Crystal record: Y4SeO2 (R-3m)

Y4SeO2 was derived from Y4SeS2 (R-3m) by replacing S by O.

r2SCAN: meta-GGA DFT (our DFT code), gave the structure
PBEsol: plane-wave DFT (our DFT code), relaxed for itself
MACE-MPA-0: machine-learned potential, relaxed for itself
SG4: plane-wave DFT (VASP), relaxed for itself

Computing times, on virtual CPUs of a shared AMD EPYC server
Method | k-points | One run
r2SCAN (our DFT code) | 13×13×13 | 1.9 min on 1 CPU
PBEsol (our DFT code) | 13×13×13 | 92 s on 1 CPU
SG4 (VASP) | 13×13×13 | not given
r2SCAN+D3(BJ)-ATM (our DFT code) | 13×13×13 | 64 s on 1 CPU
MACE-MPA-0 | n/a | under 1 s on 1 CPU
One run is the wall time to compute the 7-atom cell from scratch, at fixed geometry with those k-points, plus any analysis of its bands, orbitals and charges, which differs between methods.

SG4 is a GGA for solids, built on the semiclassical atom's expansion to fourth order. The density of states is a broadened average over interpolated bands, and can be 20% or more from the value at the Fermi level itself.

{"space_group": "R-3m (No. 166, hexagonal axes)", "abc_angstrom": [3.64, 3.64, 35.876], "angles": [90, 90, 120], "sites": [["O", "6c", 0, 0, 0.4185], ["Se", "3a", 0, 0, 0], ["Y", "6c", 0, 0, 0.1257], ["Y", "6c", 0, 0, 0.2789]]}

At 0 K, PBEsol finds no imaginary vibration at the zone centre.

Property | Method and value
Formation energy (eV/atom) | r2SCAN gives −2.249, PBEsol gives −2.142, MACE-MPA-0 gives −2.109
Volume per atom (Å³) | r2SCAN gives 19.60, PBEsol gives 18.91, MACE-MPA-0 gives 19.79, SG4 gives 18.92
Bulk modulus (GPa) | r2SCAN gives 92, PBEsol gives 97, MACE-MPA-0 gives 87
Density of states at E_F (states/eV per atom) | r2SCAN gives 0.43, PBEsol gives 0.55, SG4 gives 0.54
Shear modulus (GPa) | r2SCAN gives 55, PBEsol gives 51, MACE-MPA-0 gives 51
Debye temperature from elasticity (K) | r2SCAN gives 381, PBEsol gives 369, MACE-MPA-0 gives 368
Highest phonon at Γ (cm⁻¹) | PBEsol gives 342, MACE-MPA-0 gives 273

It has no band gap in r2SCAN, and the states at the Fermi level are mainly Y d.